Relaxed structures: Cu3AgIn5

Shear strain was applied to Cu3AgIn5 between [001] and [100]. The strain is the decrease of the right angle between them, in hundredths of a radian. Indices refer to the conventional cell of the ordered crystal (I-4m2). On the cubic axes of the simpler crystal in which Ag and In aren't told apart, [001] is of the type <100> and [100] is of the type <110>. Only the atoms relaxed in the strained cells.

Cu3AgIn5 (I-4m2), +1.5% shear strain between [001] and [100], relaxed in r2SCAN (VASP):
{"group": "Cm", "cell": {"a": 19.089, "b": 4.417, "c": 4.418, "beta": 102.52}, "sites": [["Ag", "2a", 0.25, 0, 0.7454], ["Cu", "2a", 0, 0.5, 0.5002], ["Cu", "2a", 0.1678, 0, 0.1654], ["Cu", "2a", 0.3322, 0.5, 0.8345], ["In", "2a", 0.0823, 0.5, 0.0796], ["In", "2a", 0.0882, 0, 0.5887], ["In", "2a", 0.25, 0.5, 0.255], ["In", "2a", 0.4117, 0, 0.9142], ["In", "2a", 0.4177, 0.5, 0.4169]]}

Cu3AgIn5 (I-4m2), +1.5% shear strain between [001] and [100], relaxed in PBEsol (VASP):
{"group": "Cm", "cell": {"a": 18.955, "b": 4.386, "c": 4.386, "beta": 102.52}, "sites": [["Ag", "2a", 0.25, 0, 0.7454], ["Cu", "2a", 0, 0.5, 0.5004], ["Cu", "2a", 0.168, 0, 0.1658], ["Cu", "2a", 0.332, 0.5, 0.8339], ["In", "2a", 0.0821, 0.5, 0.0796], ["In", "2a", 0.0887, 0, 0.5895], ["In", "2a", 0.25, 0.5, 0.2548], ["In", "2a", 0.4112, 0, 0.9137], ["In", "2a", 0.4179, 0.5, 0.4169]]}

Cu3AgIn5 (I-4m2), +3% shear strain between [001] and [100], relaxed in r2SCAN (VASP):
{"group": "Cm", "cell": {"a": 19.025, "b": 4.417, "c": 4.418, "beta": 101.7}, "sites": [["Ag", "2a", 0.2501, 0, 0.7412], ["Cu", "2a", 0, 0.5, 0.5005], ["Cu", "2a", 0.1678, 0, 0.1636], ["Cu", "2a", 0.3322, 0.5, 0.8361], ["In", "2a", 0.0825, 0.5, 0.0771], ["In", "2a", 0.0882, 0, 0.5894], ["In", "2a", 0.2499, 0.5, 0.2597], ["In", "2a", 0.4117, 0, 0.9166], ["In", "2a", 0.4177, 0.5, 0.4157]]}

Cu3AgIn5 (I-4m2), +3% shear strain between [001] and [100], relaxed in PBEsol (VASP):
{"group": "Cm", "cell": {"a": 18.892, "b": 4.386, "c": 4.387, "beta": 101.7}, "sites": [["Ag", "2a", 0.2501, 0, 0.7409], ["Cu", "2a", 0, 0.5, 0.5008], ["Cu", "2a", 0.1681, 0, 0.1634], ["Cu", "2a", 0.3319, 0.5, 0.836], ["In", "2a", 0.0822, 0.5, 0.077], ["In", "2a", 0.0887, 0, 0.5899], ["In", "2a", 0.2499, 0.5, 0.2599], ["In", "2a", 0.4112, 0, 0.9162], ["In", "2a", 0.4179, 0.5, 0.416]]}

Cu3AgIn5 (I-4m2), +4.5% shear strain between [001] and [100], relaxed in r2SCAN (VASP):
{"group": "Cm", "cell": {"a": 18.963, "b": 4.417, "c": 4.419, "beta": 100.88}, "sites": [["Ag", "2a", 0.2502, 0, 0.7369], ["Cu", "2a", 0.0001, 0.5, 0.5009], ["Cu", "2a", 0.1679, 0, 0.1616], ["Cu", "2a", 0.3321, 0.5, 0.8378], ["In", "2a", 0.0826, 0.5, 0.0747], ["In", "2a", 0.0881, 0, 0.59], ["In", "2a", 0.2498, 0.5, 0.2644], ["In", "2a", 0.4117, 0, 0.9191], ["In", "2a", 0.4177, 0.5, 0.4146]]}

Cu3AgIn5 (I-4m2), +4.5% shear strain between [001] and [100], relaxed in PBEsol (VASP):
{"group": "Cm", "cell": {"a": 18.83, "b": 4.386, "c": 4.387, "beta": 100.88}, "sites": [["Ag", "2a", 0.2502, 0, 0.7362], ["Cu", "2a", 0.0001, 0.5, 0.5013], ["Cu", "2a", 0.1681, 0, 0.161], ["Cu", "2a", 0.3318, 0.5, 0.838], ["In", "2a", 0.0823, 0.5, 0.0744], ["In", "2a", 0.0886, 0, 0.5902], ["In", "2a", 0.2498, 0.5, 0.2649], ["In", "2a", 0.4112, 0, 0.919], ["In", "2a", 0.4179, 0.5, 0.4151]]}
